Relaxed structures: SnSi5C6

In SnSi5C6, one C atom in 12 (site 4 of 6) was replaced by B or P. All runs used one cell of 24 atoms, in which the atoms and the lattice relaxed.

B substituting for C (site 4 of 6) in SnSi5C6 (Cm), 1 in 12, relaxed in PBE (GPAW):
24
Lattice="5.2668 3.1795 -0.0073 -5.2666 3.1792 0.0037 0.004 -1.5944 8.316" pbc="T T T"
C -1.887 1.592 0.704
C -1.891 4.764 0.692
Si -0.024 1.595 0.865
Si -0.028 4.762 0.864
C 0.428 -0.001 1.846
C 0.494 3.179 1.839
Sn -2.677 3.183 1.859
Sn 2.642 3.178 1.865
Si 0.029 3.177 3.738
Si 0.004 -0.003 3.755
B -1.921 3.174 3.872
C 3.349 3.176 3.895
C 0.693 1.592 4.642
C 0.693 4.761 4.641
Si -2.634 1.569 4.715
Si 2.631 1.609 4.705
C -1.952 1.574 6.487
Si 0.011 1.587 6.459
C 3.316 1.594 6.477
Si 0.011 4.763 6.457
Si -2.623 3.176 7.311
Si 2.641 3.176 7.322
C 0.69 -0.004 7.366
C 0.688 3.175 7.369

P substituting for C (site 4 of 6) in SnSi5C6 (Cm), 1 in 12, relaxed in PBE (GPAW):
24
Lattice="5.3014 3.2417 -0.0159 -5.3026 3.2436 0.022 -0.0169 -1.6133 8.3702" pbc="T T T"
C -1.897 1.599 0.704
C -1.903 4.882 0.692
Si -0.04 1.63 0.869
Si -0.047 4.854 0.881
Sn -2.771 3.24 1.642
C 0.403 0 1.845
Sn 2.675 3.239 1.841
C 0.5 3.242 1.851
Si 0.025 0.008 3.773
Si 0.179 3.249 3.752
P -2.004 3.25 3.915
C 3.393 3.252 3.889
C 0.682 1.646 4.691
C 0.682 4.851 4.693
Si -2.724 1.397 4.881
Si 2.578 1.858 4.851
Si -0.008 1.64 6.532
C 3.337 1.635 6.536
Si -0.005 4.86 6.535
C -1.972 1.621 6.576
C 0.682 0.008 7.41
C 0.678 3.247 7.442
Si 2.641 3.233 7.357
Si -2.649 3.265 7.356
